Relaxed structures: Mg3In

In Mg3In, every Mg atom was replaced by Ag, Sn or Pt. Each began in the structure of Mg3In, and the atoms and the lattice relaxed within its symmetry.

Mg3In (Pm-3m), relaxed in PBE (VASP):
{"group": "Pm-3m", "cell": {"a": 4.501}, "sites": [["In", "1a", 0, 0, 0], ["Mg", "3c", 0, 0.5, 0.5]]}

Sn3In (Pm-3m), relaxed in PBE (VASP):
{"group": "Pm-3m", "cell": {"a": 4.817}, "sites": [["In", "1a", 0, 0, 0], ["Sn", "3c", 0, 0.5, 0.5]]}

Ag3In (Pm-3m), held on the lattice of Mg3In, relaxed in PBE (VASP):
{"group": "Pm-3m", "cell": {"a": 4.501}, "sites": [["Ag", "3c", 0, 0.5, 0.5], ["In", "1a", 0, 0, 0]]}
